Relaxed structures: NbMoN2

One point defect at a time was put into NbMoN2: N vacancy (site 1 of 4); Mo vacancy (site 1 of 2); O interstitial. The perfect cell has 32 atoms. Its lattice was held, and the atoms relaxed.

NbMoN2 (P3m1), relaxed in PBE (VASP):
{"group": "P3m1", "cell": {"a": 2.901, "c": 11.521}, "sites": [["Mo", "1a", 0, 0, 0.5005], ["Mo", "1a", 0, 0, 0.7471], ["N", "1b", "1/3", "2/3", 0.6297], ["N", "1b", "1/3", "2/3", 0.8651], ["N", "1c", "2/3", "1/3", 0.129], ["N", "1c", "2/3", "1/3", 0.3774], ["Nb", "1a", 0, 0, 0.2523], ["Nb", "1a", 0, 0, 0.9989]]}

A neutral N vacancy (site 1 of 4) in NbMoN2 (P3m1), 32-atom cell, relaxed in PBE (VASP):
{"group": "P3m1", "cell": {"a": 5.803, "c": 11.521}, "sites": [["Mo", "1b", "1/3", "2/3", 0.2517], ["Mo", "1b", "1/3", "2/3", 0.4971], ["Mo", "3d", 0.3329, 0.1664, 0.4993], ["Mo", "3d", 0.3354, 0.1677, 0.2534], ["N", "1a", 0, 0, 0.1408], ["N", "1c", "2/3", "1/3", 0.6206], ["N", "1c", "2/3", "1/3", 0.8723], ["N", "3d", 0.0026, 0.5013, 0.134], ["N", "3d", 0.166, 0.3319, 0.6211], ["N", "3d", 0.1666, 0.3331, 0.8716], ["N", "3d", 0.5004, 0.0009, 0.3701], ["Nb", "1b", "1/3", "2/3", 0.0007], ["Nb", "1b", "1/3", "2/3", 0.7473], ["Nb", "3d", 0.332, 0.166, 0.0022], ["Nb", "3d", 0.3329, 0.1665, 0.748]]}

A neutral Mo vacancy (site 1 of 2) in NbMoN2 (P3m1), 32-atom cell, relaxed in PBE (VASP):
{"group": "P3m1", "cell": {"a": 5.803, "c": 11.521}, "sites": [["Mo", "1b", "1/3", "2/3", 0.4855], ["Mo", "3d", 0.3356, 0.1678, 0.2524], ["Mo", "3d", 0.3527, 0.1763, 0.4977], ["N", "1a", 0, 0, 0.1387], ["N", "1a", 0, 0, 0.3705], ["N", "1c", "2/3", "1/3", 0.6259], ["N", "1c", "2/3", "1/3", 0.8728], ["N", "3d", 0.1664, 0.3328, 0.6215], ["N", "3d", 0.1673, 0.3347, 0.8723], ["N", "3d", 0.5008, 0.0015, 0.3729], ["N", "3d", 0.505, 0.0101, 0.1299], ["Nb", "1b", "1/3", "2/3", 0.0164], ["Nb", "1b", "1/3", "2/3", 0.7477], ["Nb", "3d", 0.3312, 0.1656, 0.7478], ["Nb", "3d", 0.3342, 0.1671, 0.002]]}

A neutral O interstitial in NbMoN2 (P3m1), 32-atom cell, relaxed in PBE (VASP):
33
Lattice="5.8026 0 0 -2.9013 5.0252 0 0 0 11.521" pbc="T T T"
Nb -1.47 2.559 0.03
Nb 1.504 2.56 0.071
Nb 2.728 4.914 0.137
Nb 0.063 4.982 0.078
N -0.029 1.648 1.568
N 2.888 1.646 1.58
N -1.476 4.166 1.597
N 1.411 4.11 1.655
Mo 4.327 2.488 2.937
Mo 1.425 2.471 2.962
Mo -0.031 5.001 2.956
Mo 2.87 4.995 2.957
N -0.031 1.654 4.28
N 2.887 1.661 4.3
N -1.477 4.168 4.278
N 1.427 4.172 4.338
Mo 0.033 0.01 5.762
Mo 1.394 2.434 5.766
Mo -1.428 2.534 5.761
Mo -0.093 5.019 5.762
N 4.322 0.853 7.134
N 1.433 0.844 7.218
N -0.015 3.338 7.169
N 2.876 3.339 7.154
Nb -1.461 2.541 8.621
Nb 1.479 2.537 8.61
Nb 0.026 5.018 8.579
Nb 2.81 5.02 8.561
N 4.296 0.818 10.035
N -0.005 3.394 10.032
N 2.922 3.428 10.034
N 2.05 1.076 10.115
O 0.668 0.963 10.185
